Monoclinic CsPdTe from first principles

The starting structure is a calculated one from the Open Quantum Materials Database.

How was it computed?
We optimised the atoms and lattice with plane-wave r2SCAN in our DFT code, keeping the symmetry. We then ran the hybrid HSE06 (our DFT code) on the result. For comparison we relaxed it with PBEsol (our DFT code) and the machine-learned potential SevenNet-0.

Computing times, on virtual CPUs of a shared AMD EPYC server
Method | k-points | One run
r2SCAN (our DFT code) | 8×6×8 | 79 s on 2 CPUs
r2SCAN (VASP) | 8×6×8 | not given
PBEsol (our DFT code) | 8×6×8 | 78 s on 1 CPU
HSE06 (our DFT code) | 8×6×8 | 3.4 min on 12 CPUs
SevenNet-0 | n/a | under 1 s on 1 CPU
One run is the wall time to compute the 6-atom cell from scratch, at fixed geometry with those k-points, plus any analysis of its bands, orbitals and charges, which differs between methods.

HSE06 tends to make a metal's bands too wide and its moments too large, so a GGA is often nearer to measurement. The density of states is a broadened average over interpolated bands, and can be 20% or more from the value at the Fermi level itself.

Where are the atoms?
The crystal is monoclinic (C2/m). Its primitive cell in extended XYZ format, in Å:
6
Lattice="4.6759 0.1002 -0.0546 -0.1472 6.8789 0.0213 -2.2126 -2.1587 6.8865" pbc="T T T"
Pd -0.08 5.299 2.877
Pd 2.396 -0.479 3.977
Te 0.061 -0.089 5.073
Te 2.255 4.909 1.78
Cs -0.018 1.597 1.43
Cs 2.334 3.224 5.423

What does the calculation predict?
Property | r2SCAN | HSE06 | PBEsol | SevenNet-0
Formation energy (eV/atom) | −0.827 | n/a | −0.684 | −0.744
Volume per atom (Å³) | 36.83 | n/a | 34.47 | 37.46
Bulk modulus (GPa) | n/a | n/a | 14 | 13
Density of states at E_F (states/eV per atom) | 0.29 | 0.22 | 0.41 | n/a
Shear modulus (GPa) | n/a | n/a | 7 | 5
Debye temperature from elasticity (K) | n/a | n/a | 114 | 92
Highest phonon at Γ (cm⁻¹) | n/a | n/a | 237 | 189

It has no band gap in r2SCAN, and the states at the Fermi level are mainly Te p and Pd d. It has none in HSE06 either.

What is known of its stability?
At 0 K, PBEsol finds no imaginary vibration at the zone centre.